Relaxed structures: Ba3GeO

Films of Ba3GeO with (001) faces were cut to different thicknesses. Each has the bulk's composition, and bare surfaces. The in-plane lattice was held at the bulk's, and all atoms relaxed.

Ba3GeO (Pnma), relaxed in HSE06:
{"group": "Pnma", "cell": {"a": 7.635, "b": 10.771, "c": 7.548}, "sites": [["Ba", "4c", 0.0159, 0.25, 0.0734], ["Ba", "8d", 0.2166, 0.0383, 0.7158], ["Ge", "4c", 0.031, 0.75, 0.4898], ["O", "4a", 0, 0, 0]]}

Ba3GeO (Pnma), relaxed in r2SCAN+D3(BJ):
{"group": "Pnma", "cell": {"a": 7.597, "b": 10.71, "c": 7.513}, "sites": [["Ba", "4c", 0.0164, 0.25, 0.0748], ["Ba", "8d", 0.2156, 0.0389, 0.7145], ["Ge", "4c", 0.032, 0.75, 0.4896], ["O", "4a", 0, 0, 0]]}

The (001) surface of Ba3GeO (Pnma), 3.7 Å film, relaxed in HSE06:
10
Lattice="7.6348 0 0 0 10.7708 0 0 0 16.1847" pbc="T T F"
Ba 2.244 0.072 6.979
Ba 2.244 5.314 6.979
Ba 7.281 2.693 7.594
Ge 4.026 2.693 8.01
O 0 0 8.092
O 0 5.385 8.092
Ge 3.609 8.078 8.175
Ba 0.354 8.078 8.59
Ba 5.391 5.457 9.205
Ba 5.391 10.699 9.205

The (001) surface of Ba3GeO (Pnma), 3.7 Å film, relaxed in PBEsol:
10
Lattice="7.5411 0 0 0 10.6205 0 0 0 16.1847" pbc="T T F"
Ba 2.226 0.066 6.973
Ba 2.226 5.244 6.973
Ba 7.22 2.655 7.601
Ge 3.966 2.655 7.999
O 0 0 8.092
O 0 5.31 8.092
Ge 3.575 7.965 8.186
Ba 0.321 7.965 8.584
Ba 5.315 5.376 9.212
Ba 5.315 10.555 9.212

The (001) surface of Ba3GeO (Pnma), 3.7 Å film, relaxed in r2SCAN:
10
Lattice="7.644 0 0 0 10.7686 0 0 0 16.1847" pbc="T T F"
Ba 2.252 0.081 6.968
Ba 2.252 5.303 6.968
Ba 7.29 2.692 7.592
Ge 4.037 2.692 8.028
O 0 0 8.092
O 0 5.384 8.092
Ge 3.607 8.076 8.157
Ba 0.354 8.076 8.593
Ba 5.392 5.465 9.217
Ba 5.392 10.688 9.217

The (001) surface of Ba3GeO (Pnma), 3.7 Å film, relaxed in r2SCAN+D3(BJ):
10
Lattice="7.5974 0 0 0 10.7103 0 0 0 16.1847" pbc="T T F"
Ba 2.244 0.062 6.945
Ba 2.244 5.293 6.945
Ba 7.263 2.678 7.58
Ge 3.995 2.678 8.007
O 0 0 8.092
O 0 5.355 8.092
Ge 3.602 8.033 8.177
Ba 0.334 8.033 8.605
Ba 5.353 5.417 9.24
Ba 5.353 10.649 9.24

The (001) surface of Ba3GeO (Pnma), 7.4 Å film, relaxed in HSE06:
20
Lattice="7.6348 0 0 0 10.7708 0 0 0 19.9048" pbc="T T F"
Ba 2.281 0 6.735
Ba 2.281 5.385 6.735
O 0.319 0 8.208
O 0.319 5.385 8.208
Ba 7.628 2.693 8.26
Ba 7.628 8.078 8.26
Ge 3.434 2.693 8.352
Ge 3.434 8.078 8.352
Ba 5.425 0 9.359
Ba 5.425 5.385 9.359
Ba 1.607 0 10.546
Ba 1.607 5.385 10.546
Ba 3.811 2.693 11.645
Ge 7.251 2.693 11.552
Ba 3.811 8.078 11.645
Ge 7.251 8.078 11.552
O 4.137 0 11.697
O 4.137 5.385 11.697
Ba 6.098 0 13.17
Ba 6.098 5.385 13.17

The (001) surface of Ba3GeO (Pnma), 7.4 Å film, relaxed in PBEsol:
20
Lattice="7.5411 0 0 0 10.6205 0 0 0 19.9048" pbc="T T F"
Ba 2.281 0 6.768
Ba 2.281 5.31 6.768
O 0.328 0 8.211
Ba 7.513 2.655 8.229
O 0.328 5.31 8.211
Ba 7.513 7.965 8.228
Ge 3.359 2.655 8.441
Ge 3.359 7.965 8.441
Ba 5.372 0 9.374
Ba 5.372 5.31 9.374
Ba 1.601 0 10.53
Ba 1.601 5.31 10.53
Ge 7.129 2.655 11.463
Ge 7.129 7.965 11.463
O 4.099 0 11.694
Ba 3.742 2.655 11.676
O 4.099 5.31 11.694
Ba 3.742 7.965 11.676
Ba 6.052 0 13.137
Ba 6.052 5.31 13.137

The (001) surface of Ba3GeO (Pnma), 7.4 Å film, relaxed in r2SCAN:
20
Lattice="7.644 0 0 0 10.7686 0 0 0 19.9048" pbc="T T F"
Ba 2.293 0 6.732
Ba 2.293 5.384 6.732
O 0.323 0 8.215
Ba 7.628 2.692 8.249
O 0.323 5.384 8.215
Ba 7.628 8.076 8.249
Ge 3.435 2.692 8.367
Ge 3.435 8.076 8.367
Ba 5.432 0 9.35
Ba 5.432 5.384 9.35
Ba 1.61 0 10.555
Ba 1.61 5.384 10.555
Ge 7.257 2.692 11.538
Ge 7.257 8.076 11.538
O 4.145 0 11.69
Ba 3.806 2.692 11.656
O 4.145 5.384 11.69
Ba 3.806 8.076 11.656
Ba 6.115 0 13.173
Ba 6.115 5.384 13.173

The (001) surface of Ba3GeO (Pnma), 7.4 Å film, relaxed in r2SCAN+D3(BJ):
20
Lattice="7.5974 0 0 0 10.7103 0 0 0 19.9048" pbc="T T F"
Ba 2.298 0 6.724
Ba 2.298 5.355 6.724
O 0.318 0 8.196
Ba 7.558 2.678 8.221
O 0.318 5.355 8.196
Ba 7.558 8.033 8.221
Ge 3.416 2.678 8.382
Ge 3.416 8.033 8.382
Ba 5.402 0 9.372
Ba 5.402 5.355 9.372
Ba 1.603 0 10.533
Ba 1.603 5.355 10.533
Ge 7.215 2.678 11.523
Ge 7.215 8.033 11.523
O 4.117 0 11.709
Ba 3.76 2.678 11.683
O 4.117 5.355 11.709
Ba 3.76 8.033 11.683
Ba 6.097 0 13.18
Ba 6.097 5.355 13.18

The (001) surface of Ba3GeO (Pnma), 11.2 Å film, relaxed in HSE06:
30
Lattice="7.6348 0 0 0 10.7708 0 0 0 23.6249" pbc="T T F"
Ba 2.315 0.088 6.659
Ba 2.315 5.297 6.659
Ba 7.21 2.693 7.934
O 0.257 0.12 8.076
O 0.257 5.266 8.076
Ge 3.494 8.078 8.187
Ge 3.661 2.693 8.314
Ba 0.18 8.078 8.257
Ba 5.394 5.607 9.459
Ba 5.394 10.549 9.459
Ba 1.623 0.354 10.331
Ba 1.623 5.031 10.331
Ge 7.612 8.078 11.557
O 3.817 0 11.812
O 3.817 5.385 11.812
Ba 3.378 8.078 11.759
Ba 4.256 2.693 11.866
Ge 0.023 2.693 12.068
Ba 6.012 5.739 13.294
Ba 6.012 10.417 13.294
Ba 2.241 0.222 14.166
Ba 2.241 5.164 14.166
Ge 3.974 8.078 15.311
Ge 4.14 2.693 15.438
Ba 7.454 2.693 15.368
O 7.378 5.505 15.549
O 7.378 10.651 15.549
Ba 0.425 8.078 15.691
Ba 5.319 5.473 16.965
Ba 5.319 10.683 16.965

The (001) surface of Ba3GeO (Pnma), 11.2 Å film, relaxed in PBEsol:
30
Lattice="7.5411 0 0 0 10.6205 0 0 0 23.6249" pbc="T T F"
Ba 2.283 0.107 6.716
Ba 2.283 5.203 6.716
Ba 7.046 2.655 7.897
O 0.233 0.129 8.107
O 0.233 5.181 8.107
Ba 0.144 7.965 8.258
Ge 3.421 7.965 8.256
Ge 3.614 2.655 8.394
Ba 5.321 5.549 9.51
Ba 5.321 10.382 9.51
Ba 1.59 0.383 10.34
Ba 1.59 4.927 10.34
Ge 7.485 7.965 11.491
O 3.771 0 11.812
O 3.771 5.31 11.812
Ba 3.284 7.965 11.753
Ba 4.257 2.655 11.872
Ge 0.056 2.655 12.134
Ba 5.951 5.693 13.285
Ba 5.951 10.238 13.285
Ba 2.22 0.239 14.115
Ba 2.22 5.071 14.115
Ge 3.927 7.965 15.231
Ge 4.12 2.655 15.369
Ba 7.397 2.655 15.367
O 7.308 5.439 15.518
O 7.308 10.491 15.518
Ba 0.495 7.965 15.727
Ba 5.258 5.418 16.909
Ba 5.258 10.513 16.909

The (001) surface of Ba3GeO (Pnma), 11.2 Å film, relaxed in r2SCAN:
30
Lattice="7.644 0 0 0 10.7686 0 0 0 23.6249" pbc="T T F"
Ba 2.314 0.093 6.658
Ba 2.314 5.291 6.658
Ba 7.171 2.692 7.89
O 0.234 0.123 8.082
O 0.234 5.262 8.082
Ba 0.16 8.076 8.241
Ge 3.486 8.076 8.187
Ge 3.665 2.692 8.326
Ba 5.398 5.616 9.461
Ba 5.398 10.537 9.461
Ba 1.616 0.376 10.33
Ba 1.616 5.008 10.33
Ge 7.613 8.076 11.53
O 3.822 0 11.812
O 3.822 5.384 11.812
Ba 3.353 8.076 11.753
Ba 4.291 2.692 11.872
Ge 0.031 2.692 12.095
Ba 6.028 5.761 13.295
Ba 6.028 10.392 13.295
Ba 2.246 0.232 14.164
Ba 2.246 5.152 14.164
Ge 3.979 8.076 15.299
Ge 4.158 2.692 15.438
Ba 7.484 2.692 15.384
O 7.41 5.507 15.543
O 7.41 10.646 15.543
Ba 0.473 8.076 15.735
Ba 5.33 5.478 16.967
Ba 5.33 10.675 16.967

The (001) surface of Ba3GeO (Pnma), 11.2 Å film, relaxed in r2SCAN+D3(BJ):
30
Lattice="7.5974 0 0 0 10.7103 0 0 0 23.6249" pbc="T T F"
Ba 2.329 0.095 6.658
Ba 2.329 5.26 6.658
Ba 7.104 2.678 7.82
O 0.235 0.128 8.067
O 0.235 5.227 8.067
Ba 0.144 8.033 8.202
Ge 3.478 8.033 8.192
Ge 3.66 2.678 8.34
Ba 5.382 5.588 9.496
Ba 5.382 10.478 9.496
Ba 1.605 0.391 10.313
Ba 1.605 4.964 10.313
Ge 7.54 8.033 11.491
Ba 3.312 8.033 11.74
O 3.799 0 11.812
O 3.799 5.355 11.812
Ba 4.286 2.678 11.885
Ge 0.057 2.678 12.134
Ba 5.993 5.746 13.312
Ba 5.993 10.319 13.312
Ba 2.216 0.233 14.129
Ba 2.216 5.122 14.129
Ge 3.938 8.033 15.285
Ge 4.119 2.678 15.433
Ba 7.453 2.678 15.423
O 7.362 5.483 15.558
O 7.362 10.582 15.558
Ba 0.493 8.033 15.805
Ba 5.268 5.45 16.967
Ba 5.268 10.615 16.967

The (001) surface of Ba3GeO (Pnma), 14.9 Å film, relaxed in HSE06:
40
Lattice="7.6348 0 0 0 10.7708 0 0 0 27.345" pbc="T T F"
Ba 2.28 5.397 6.627
Ba 2.28 10.759 6.627
O 0.263 0.046 8.101
Ba 7.471 2.693 8.051
O 0.263 5.34 8.101
Ge 3.493 8.078 8.245
Ge 3.471 2.693 8.29
Ba 0.046 8.078 8.341
Ba 5.376 0.024 9.409
Ba 5.376 5.362 9.409
Ba 1.632 0.238 10.327
Ba 1.632 5.148 10.327
Ba 3.683 8.078 11.604
Ge 7.393 2.693 11.719
Ge 0.033 8.078 11.741
O 3.923 5.405 11.783
O 3.923 10.751 11.783
Ba 3.995 2.693 12.031
Ba 6.09 5.577 13.26
Ba 6.09 10.579 13.26
Ba 2.273 5.577 14.085
Ba 2.273 10.579 14.085
Ba 0.178 2.693 15.314
Ge 3.575 2.693 15.626
O 0.105 5.405 15.562
Ge 3.851 8.078 15.604
O 0.105 10.751 15.562
Ba 7.501 8.078 15.741
Ba 5.449 0.238 17.018
Ba 5.449 5.148 17.018
Ba 1.559 0.024 17.936
Ba 1.559 5.362 17.936
Ba 3.864 8.078 19.004
Ge 7.289 2.693 19.055
Ge 7.31 8.078 19.1
O 4.081 0.046 19.244
O 4.081 5.34 19.244
Ba 3.654 2.693 19.294
Ba 6.097 5.397 20.718
Ba 6.097 10.759 20.718

The (001) surface of Ba3GeO (Pnma), 14.9 Å film, relaxed in PBEsol:
40
Lattice="7.5411 0 0 0 10.6205 0 0 0 27.345" pbc="T T F"
Ba 2.239 0.004 6.722
Ba 2.239 5.306 6.722
O 0.255 0.04 8.176
Ba 7.338 2.655 8.164
O 0.255 5.27 8.176
Ge 3.402 2.655 8.439
Ba 0.031 7.965 8.419
Ge 3.403 7.965 8.378
Ba 5.308 0.002 9.467
Ba 5.308 5.308 9.467
Ba 1.631 0.229 10.388
Ba 1.631 5.081 10.388
Ge 7.277 2.655 11.714
Ba 3.628 7.965 11.691
O 3.905 5.328 11.805
Ge 0.039 7.965 11.772
O 3.905 10.603 11.805
Ba 3.952 2.655 12.051
Ba 6.061 5.479 13.252
Ba 6.061 10.452 13.252
Ba 2.291 5.479 14.093
Ba 2.291 10.452 14.093
Ba 0.182 2.655 15.294
O 0.135 5.328 15.54
O 0.135 10.603 15.54
Ge 3.507 2.655 15.631
Ge 3.809 7.965 15.573
Ba 7.398 7.965 15.654
Ba 5.402 0.229 16.957
Ba 5.402 5.081 16.957
Ba 1.538 0.002 17.878
Ba 1.538 5.308 17.878
Ge 7.173 2.655 18.906
Ba 3.801 7.965 18.926
Ge 7.173 7.965 18.967
O 4.026 0.04 19.169
Ba 3.567 2.655 19.181
O 4.026 5.27 19.169
Ba 6.009 0.004 20.623
Ba 6.009 5.306 20.623

The (001) surface of Ba3GeO (Pnma), 14.9 Å film, relaxed in r2SCAN:
40
Lattice="7.644 0 0 0 10.7686 0 0 0 27.345" pbc="T T F"
Ba 2.279 5.387 6.631
Ba 2.279 10.766 6.631
Ba 7.427 2.692 8.046
O 0.252 0.05 8.118
O 0.252 5.334 8.118
Ge 3.492 8.076 8.249
Ge 3.483 2.692 8.307
Ba 0.045 8.076 8.359
Ba 5.383 0.012 9.407
Ba 5.383 5.372 9.407
Ba 1.64 0.269 10.337
Ba 1.64 5.116 10.337
Ba 3.656 8.076 11.599
Ge 7.392 2.692 11.716
Ge 0.062 8.076 11.747
O 3.934 5.405 11.786
O 3.934 10.748 11.786
Ba 4.025 2.692 12.052
Ba 6.119 5.592 13.257
Ba 6.119 10.561 13.257
Ba 2.297 5.592 14.088
Ba 2.297 10.561 14.088
Ba 0.203 2.692 15.293
Ge 3.57 2.692 15.629
O 0.112 5.405 15.559
Ge 3.884 8.076 15.598
O 0.112 10.748 15.559
Ba 7.478 8.076 15.746
Ba 5.462 0.269 17.008
Ba 5.462 5.116 17.008
Ba 1.561 0.012 17.938
Ba 1.561 5.372 17.938
Ge 7.305 2.692 19.038
Ba 3.867 8.076 18.986
Ge 7.314 8.076 19.096
O 4.074 0.05 19.227
O 4.074 5.334 19.227
Ba 3.605 2.692 19.299
Ba 6.101 5.387 20.714
Ba 6.101 10.766 20.714

The (001) surface of Ba3GeO (Pnma), 14.9 Å film, relaxed in r2SCAN+D3(BJ):
40
Lattice="7.5974 0 0 0 10.7103 0 0 0 27.345" pbc="T T F"
Ba 2.301 0.002 6.645
Ba 2.301 5.353 6.645
Ba 7.331 2.678 7.982
O 0.255 0.06 8.111
O 0.255 5.295 8.111
Ge 3.498 2.678 8.322
Ba 0.032 8.033 8.342
Ge 3.492 8.033 8.258
Ba 5.369 0.013 9.459
Ba 5.369 5.343 9.459
Ba 1.626 0.296 10.33
Ba 1.626 5.059 10.33
Ba 3.599 8.033 11.582
Ge 7.343 2.678 11.738
Ge 0.046 8.033 11.728
O 3.9 5.377 11.796
O 3.9 10.689 11.796
Ba 3.993 2.678 12.089
Ba 6.07 5.581 13.276
Ba 6.07 10.484 13.276
Ba 2.271 5.581 14.069
Ba 2.271 10.484 14.069
Ba 0.194 2.678 15.256
O 0.101 5.377 15.549
O 0.101 10.689 15.549
Ge 3.544 2.678 15.607
Ge 3.845 8.033 15.617
Ba 7.398 8.033 15.763
Ba 5.425 0.296 17.015
Ba 5.425 5.059 17.015
Ba 1.57 0.013 17.886
Ba 1.57 5.343 17.886
Ge 7.296 2.678 19.023
Ba 3.83 8.033 19.003
Ge 7.291 8.033 19.087
O 4.054 0.06 19.234
O 4.054 5.295 19.234
Ba 3.533 2.678 19.363
Ba 6.1 0.002 20.7
Ba 6.1 5.353 20.7
